BeFe2Ga (Fm-3m)

BeFe2Ga was built from MnFe2Si (Fm-3m) by replacing Si by Ga, then replacing Mn by Be.

Our DFT code relaxed the cell in r2SCAN, with our DFT code's soft PAW datasets, plane waves to 500 eV, Gaussian smearing of 0.1 eV. A copy was also relaxed with the hybrid HSE06 (our DFT code) and PBEsol (our DFT code).

Computing times, on virtual CPUs of a shared AMD EPYC server
Method | k-points | One run
r2SCAN (our DFT code) | 12×12×12 | 34 s on 1 CPU
r2SCAN (GPAW) | 12×12×12 | not given
PBEsol (our DFT code) | 12×12×12 | 33 s on 1 CPU
r2SCAN+SOC (VASP) | 12×12×12 | not given
r2SCAN (our DFT code, second run) | 12×12×12 | 23 s on 1 CPU
rMS-RPBEl (VASP) | 12×12×12 | not given
HSE06 (our DFT code) | 10×10×10 | 24 s on 8 CPUs
PBEsol+DMFT (w2dynamics) | 18×18×18 | not given
One run is the wall time to compute the 4-atom cell from scratch, at fixed geometry with those k-points, plus any analysis of its bands, orbitals and charges, which differs between methods. DMFT's k-points and times are for primitive cells, which can have fewer atoms, and one run covers its bands and all the iterations of its loop.

A machine-learned potential finds that this structure, once disturbed, distorts and gains at least 65 meV per atom. r2SCAN tends to overstate a metal's moments. HSE06 tends to make a metal's bands too wide and its moments too large, so a GGA is often nearer to measurement. The density of states is a broadened average over interpolated bands, and can be 20% or more from the value at the Fermi level itself. Bulk BeFe2Ga was computed with parallel spins. At its relaxed geometry under PBEsol, one antiparallel start ends about 65 meV per magnetic atom higher, and no other order was tried. That test may not hold for r2SCAN, which finds much larger moments.

data_BeFe2Ga
_symmetry_space_group_name_H-M 'Fm-3m'
_symmetry_Int_Tables_number 225
_cell_length_a 5.674
_cell_length_b 5.674
_cell_length_c 5.674
_cell_angle_alpha 90
_cell_angle_beta 90
_cell_angle_gamma 90
loop_
_atom_site_label
_atom_site_fract_x
_atom_site_fract_y
_atom_site_fract_z
Ga1 0 0 0.5
Be1 0 0 0
Fe1 0.25 0.25 0.25

Property | r2SCAN | HSE06 | PBEsol
Formation energy (eV/atom) | 0.083 | 0.105 | −0.098
Spin moment per atom (μB) | 1.24 | 1.47 | 0.60
Volume per atom (Å³) | 11.42 | 12.04 | 10.42
Bulk modulus (GPa) | n/a | n/a | 195
Density of states at E_F (states/eV per atom) | 0.85 | 0.30 | 1.11

It has no band gap in r2SCAN, and the states at the Fermi level are mainly Fe d. It has none in HSE06 either. Dynamical mean-field theory (PBEsol+DMFT in w2dynamics; U = 6.6 eV and J = 0.82 eV on Fe d) describes the paramagnet at 600 K. Such results depend on U and J. The paramagnet is a metal whose quasiparticles are damped, so its mass enhancement is rough. It has a mass enhancement of 2.5 and unscreened d moments of up to 1.2 μB.

At 0 K, r2SCAN finds no imaginary vibration at the zone centre, though HSE06 finds it unstable against strain. In r2SCAN it is unstable against its elements.